Relaxed structures: Ag4InSn3Sb4

In Ag4InSn3Sb4, every Sn atom was replaced by Ga or Bi. Each began in the structure of Ag4InSn3Sb4, and the atoms and the lattice relaxed within its symmetry.

Ag4InSn3Sb4 (Pm), relaxed in PBEsol (our DFT code):
{"group": "Pm", "cell": {"a": 6.911, "b": 5.736, "c": 7.0, "beta": 90.25}, "sites": [["Ag", "2c", 0.4992, 0.2494, 0.7513], ["Ag", "2c", 0.9987, 0.2488, 0.2514], ["In", "1a", 0.1618, 0, 0.5897], ["Sb", "1a", 0.6604, 0, 0.4051], ["Sb", "1a", 0.8492, 0, 0.8966], ["Sb", "1b", 0.1554, 0.5, 0.9104], ["Sb", "1b", 0.3398, 0.5, 0.4085], ["Sn", "1a", 0.3422, 0, 0.0909], ["Sn", "1b", 0.6544, 0.5, 0.0961], ["Sn", "1b", 0.8411, 0.5, 0.5974]]}

Ag4InSn3Sb4 (Pm), relaxed in AM05 (VASP):
{"group": "Pm", "cell": {"a": 6.905, "b": 5.731, "c": 6.998, "beta": 90.25}, "sites": [["Ag", "2c", 0.4989, 0.2494, 0.7509], ["Ag", "2c", 0.9988, 0.2488, 0.2511], ["In", "1a", 0.1612, 0, 0.5902], ["Sb", "1a", 0.6609, 0, 0.4062], ["Sb", "1a", 0.8491, 0, 0.8973], ["Sb", "1b", 0.1554, 0.5, 0.9104], ["Sb", "1b", 0.3398, 0.5, 0.408], ["Sn", "1a", 0.3428, 0, 0.0913], ["Sn", "1b", 0.6542, 0.5, 0.0957], ["Sn", "1b", 0.8412, 0.5, 0.5971]]}

Ag4InSn3Sb4 (Pm), relaxed in SG4 (VASP):
{"group": "Pm", "cell": {"a": 6.888, "b": 5.717, "c": 6.979, "beta": 90.17}, "sites": [["Ag", "2c", 0.4994, 0.2494, 0.7512], ["Ag", "2c", 0.9986, 0.2488, 0.2508], ["In", "1a", 0.1614, 0, 0.5898], ["Sb", "1a", 0.6595, 0, 0.4056], ["Sb", "1a", 0.8505, 0, 0.8969], ["Sb", "1b", 0.1542, 0.5, 0.91], ["Sb", "1b", 0.34, 0.5, 0.4087], ["Sn", "1a", 0.3438, 0, 0.0914], ["Sn", "1b", 0.653, 0.5, 0.0964], ["Sn", "1b", 0.8417, 0.5, 0.5971]]}

Ag4InSn3Sb4 (Pm), relaxed in HSE06 (our DFT code):
{"group": "Pm", "cell": {"a": 6.942, "b": 5.869, "c": 7.196, "beta": 91.73}, "sites": [["Ag", "2c", 0.5098, 0.251, 0.7655], ["Ag", "2c", 0.9872, 0.2479, 0.2417], ["In", "1a", 0.1897, 0, 0.5569], ["Sb", "1a", 0.6529, 0, 0.356], ["Sb", "1a", 0.867, 0, 0.8245], ["Sb", "1b", 0.1653, 0.5, 0.946], ["Sb", "1b", 0.3291, 0.5, 0.4529], ["Sn", "1a", 0.3175, 0, 0.0651], ["Sn", "1b", 0.6248, 0.5, 0.1517], ["Sn", "1b", 0.8597, 0.5, 0.6327]]}

Ag4InGa3Sb4 (Pm), relaxed in SG4 (VASP):
{"group": "Pm", "cell": {"a": 6.626, "b": 5.684, "c": 6.72, "beta": 90.69}, "sites": [["Ag", "2c", 0.24, 0.253, 0.5038], ["Ag", "2c", 0.74, 0.2529, 0.0019], ["Ga", "1a", 0.9086, 0, 0.3306], ["Ga", "1b", 0.4109, 0.5, 0.8351], ["Ga", "1b", 0.9173, 0.5, 0.6756], ["In", "1a", 0.3985, 0, 0.1578], ["Sb", "1a", 0.0823, 0, 0.8338], ["Sb", "1a", 0.6049, 0, 0.6423], ["Sb", "1b", 0.1048, 0.5, 0.1485], ["Sb", "1b", 0.6127, 0.5, 0.3647]]}

Ag4InGa3Sb4 (Pm), relaxed in HSE06 (our DFT code):
{"group": "Pm", "cell": {"a": 6.777, "b": 5.742, "c": 6.86, "beta": 90.6}, "sites": [["Ag", "2c", 0.0066, 0.2472, 0.2887], ["Ag", "2c", 0.4902, 0.247, 0.733], ["Ga", "1a", 0.1197, 0, 0.624], ["Ga", "1a", 0.3006, 0, 0.0566], ["Ga", "1b", 0.7049, 0.5, 0.0624], ["In", "1b", 0.8699, 0.5, 0.6249], ["Sb", "1a", 0.5981, 0, 0.3634], ["Sb", "1a", 0.812, 0, 0.928], ["Sb", "1b", 0.194, 0.5, 0.9368], ["Sb", "1b", 0.4071, 0.5, 0.3606]]}

Ag4InBi3Sb4 (Pm), relaxed in AM05 (VASP):
{"group": "Pm", "cell": {"a": 7.102, "b": 5.724, "c": 7.114, "beta": 91.01}, "sites": [["Ag", "2c", 0.508, 0.2521, 0.7405], ["Ag", "2c", 0.9974, 0.2523, 0.2482], ["Bi", "1a", 0.1508, 0, 0.609], ["Bi", "1a", 0.3487, 0, 0.0984], ["Bi", "1b", 0.6419, 0.5, 0.0987], ["In", "1b", 0.8419, 0.5, 0.5888], ["Sb", "1a", 0.6698, 0, 0.4164], ["Sb", "1a", 0.8486, 0, 0.9096], ["Sb", "1b", 0.1516, 0.5, 0.8971], ["Sb", "1b", 0.3359, 0.5, 0.4046]]}

Ag4InBi3Sb4 (Pm), relaxed in SG4 (VASP):
{"group": "Pm", "cell": {"a": 7.093, "b": 5.706, "c": 7.093, "beta": 90.82}, "sites": [["Ag", "2c", 0.5076, 0.252, 0.7407], ["Ag", "2c", 0.9977, 0.2522, 0.2481], ["Bi", "1a", 0.1505, 0, 0.6079], ["Bi", "1a", 0.3487, 0, 0.0985], ["Bi", "1b", 0.6433, 0.5, 0.0988], ["In", "1b", 0.8427, 0.5, 0.5897], ["Sb", "1a", 0.6689, 0, 0.4154], ["Sb", "1a", 0.847, 0, 0.9094], ["Sb", "1b", 0.1515, 0.5, 0.8976], ["Sb", "1b", 0.3368, 0.5, 0.4052]]}

Ag4InBi3Sb4 (Pm), relaxed in OFR2 (VASP) (doubtful: it relaxed to a cell whose proportions differ from the given one's by over 8%):
{"group": "Pm", "cell": {"a": 6.748, "b": 5.818, "c": 7.717, "beta": 90.52}, "sites": [["Ag", "2c", 0.515, 0.2525, 0.7437], ["Ag", "2c", 0.9875, 0.2493, 0.2627], ["Bi", "1a", 0.1454, 0, 0.6561], ["Bi", "1a", 0.3511, 0, 0.1515], ["Bi", "1b", 0.668, 0.5, 0.064], ["In", "1b", 0.8256, 0.5, 0.5609], ["Sb", "1a", 0.6706, 0, 0.445], ["Sb", "1a", 0.8426, 0, 0.9424], ["Sb", "1b", 0.1518, 0.5, 0.8289], ["Sb", "1b", 0.3399, 0.5, 0.3385]]}

Ag4InBi3Sb4 (Pm), relaxed in optB88-vdW (SIESTA):
{"group": "Pm", "cell": {"a": 7.261, "b": 5.88, "c": 7.262, "beta": 90.46}, "sites": [["Ag", "2c", 0.5066, 0.252, 0.7425], ["Ag", "2c", 0.9973, 0.2522, 0.2484], ["Bi", "1a", 0.1517, 0, 0.6039], ["Bi", "1a", 0.3475, 0, 0.0956], ["Bi", "1b", 0.6448, 0.5, 0.0986], ["In", "1b", 0.8424, 0.5, 0.591], ["Sb", "1a", 0.6679, 0, 0.4134], ["Sb", "1a", 0.8476, 0, 0.9056], ["Sb", "1b", 0.1527, 0.5, 0.9028], ["Sb", "1b", 0.3376, 0.5, 0.4075]]}

Ag4InBi3Sb4 (Pm), held on the lattice of Ag4InSn3Sb4, relaxed in PBEsol (our DFT code):
{"group": "Pm", "cell": {"a": 6.911, "b": 5.736, "c": 7.0, "beta": 90.26}, "sites": [["Ag", "2c", 0.0004, 0.2468, 0.2481], ["Ag", "2c", 0.495, 0.2471, 0.7423], ["Bi", "1a", 0.3527, 0, 0.0947], ["Bi", "1b", 0.6487, 0.5, 0.1014], ["Bi", "1b", 0.8491, 0.5, 0.6057], ["In", "1a", 0.1583, 0, 0.5874], ["Sb", "1a", 0.6631, 0, 0.4049], ["Sb", "1a", 0.8516, 0, 0.8933], ["Sb", "1b", 0.1562, 0.5, 0.913], ["Sb", "1b", 0.3297, 0.5, 0.4189]]}

Ag4InBi3Sb4 (Pm), held on the lattice of Ag4InSn3Sb4, relaxed in SG4 (VASP):
{"group": "Pm", "cell": {"a": 6.894, "b": 5.715, "c": 6.976, "beta": 90.2}, "sites": [["Ag", "2c", 0.0005, 0.247, 0.2484], ["Ag", "2c", 0.4947, 0.2472, 0.7417], ["Bi", "1a", 0.3523, 0, 0.0954], ["Bi", "1b", 0.6496, 0.5, 0.1], ["Bi", "1b", 0.8498, 0.5, 0.605], ["In", "1a", 0.1569, 0, 0.5887], ["Sb", "1a", 0.6623, 0, 0.406], ["Sb", "1a", 0.8505, 0, 0.8952], ["Sb", "1b", 0.1571, 0.5, 0.9124], ["Sb", "1b", 0.3313, 0.5, 0.417]]}

Ag4InBi3Sb4 (Pm), held on the lattice of Ag4InSn3Sb4, relaxed in HSE06 (our DFT code):
{"group": "Pm", "cell": {"a": 6.96, "b": 5.864, "c": 7.164, "beta": 91.01}, "sites": [["Ag", "2c", 0.5058, 0.2473, 0.7464], ["Ag", "2c", 0.9929, 0.2466, 0.2445], ["Bi", "1a", 0.3467, 0, 0.0755], ["Bi", "1b", 0.6298, 0.5, 0.1344], ["Bi", "1b", 0.8548, 0.5, 0.63], ["In", "1a", 0.1735, 0, 0.5691], ["Sb", "1a", 0.6618, 0, 0.3761], ["Sb", "1a", 0.8656, 0, 0.8576], ["Sb", "1b", 0.1504, 0.5, 0.9343], ["Sb", "1b", 0.32, 0.5, 0.4412]]}
